Relaxed structures: MoS2

In MoS2, one Mo atom in 8 was replaced by Fe, In or Re. All runs used one cell of 24 atoms, in which the atoms and the lattice relaxed.

Fe substituting for Mo in MoS2 (P63/mmc), 1 in 8, spin-polarized, relaxed in PBE+D3(BJ) (VASP):
{"group": "P-6m2", "cell": {"a": 6.293, "c": 12.009}, "sites": [["Fe", "1a", 0, 0, 0], ["Mo", "1d", "1/3", "2/3", 0.5], ["Mo", "3j", 0.0024, 0.5012, 0], ["Mo", "3k", 0.3334, 0.1667, 0.5], ["S", "2g", 0, 0, 0.3698], ["S", "2h", "1/3", "2/3", 0.131], ["S", "6n", 0.3237, 0.1619, 0.1259], ["S", "6n", 0.5001, 0.0003, 0.3695]]}

In substituting for Mo in MoS2 (P63/mmc), 1 in 8, spin-polarized, relaxed in PBE+D3(BJ) (VASP):
{"group": "P-6m2", "cell": {"a": 6.443, "c": 11.909}, "sites": [["In", "1a", 0, 0, 0], ["Mo", "1d", "1/3", "2/3", 0.5], ["Mo", "3j", 0.5027, 0.0055, 0], ["Mo", "3k", 0.3334, 0.1667, 0.5], ["S", "2g", 0, 0, 0.3706], ["S", "2h", "1/3", "2/3", 0.1275], ["S", "6n", 0.3537, 0.1769, 0.1345], ["S", "6n", 0.5, 0, 0.3707]]}

Re substituting for Mo in MoS2 (P63/mmc), 1 in 8, spin-polarized, relaxed in PBE+D3(BJ) (VASP):
{"group": "P-6m2", "cell": {"a": 6.282, "c": 12.013}, "sites": [["Mo", "1d", "1/3", "2/3", 0.5], ["Mo", "3j", 0.004, 0.502, 0], ["Mo", "3k", 0.3332, 0.1666, 0.5], ["Re", "1a", 0, 0, 0], ["S", "2g", 0, 0, 0.3693], ["S", "2h", "1/3", "2/3", 0.1322], ["S", "6n", 0.3317, 0.1659, 0.1303], ["S", "6n", 0.5, 0.0001, 0.3693]]}
